Relaxed structures: WMoS3Te

Sheets with different numbers of (001) layers were taken from layered WMoS3Te, stacked as in the bulk. Indices refer to the conventional cell of the ordered crystal (Pmn21). Each sheet stands free in vacuum, and its atoms and in-plane lattice relaxed.

A sheet of WMoS3Te (Pmn21), 1 layer, relaxed in PBE+D3(BJ) (VASP):
6
Lattice="3.2468 0 0 0 5.5725 0 0 0 16.5104" pbc="T T F"
Te 0 3.237 6.492
S 1.623 0.444 6.901
Mo 0 5.12 8.436
W 1.623 2.262 8.453
S 0 3.23 9.947
S 1.623 0.431 10.008

A sheet of WMoS3Te (Pmn21), 2 layers, relaxed in PBE+D3(BJ) (VASP):
12
Lattice="3.2435 0 0 0 5.5691 0 0 0 22.8688" pbc="T T F"
Te 0 3.229 6.466
S 1.622 0.442 6.87
W 1.622 2.255 8.427
Mo 0 5.116 8.404
S 0 3.232 9.914
S 1.622 0.421 9.983
Te 1.622 2.339 12.889
S 0 5.128 13.279
Mo 1.622 0.453 14.821
W 0 3.314 14.842
S 1.622 2.342 16.335
S 0 5.143 16.394
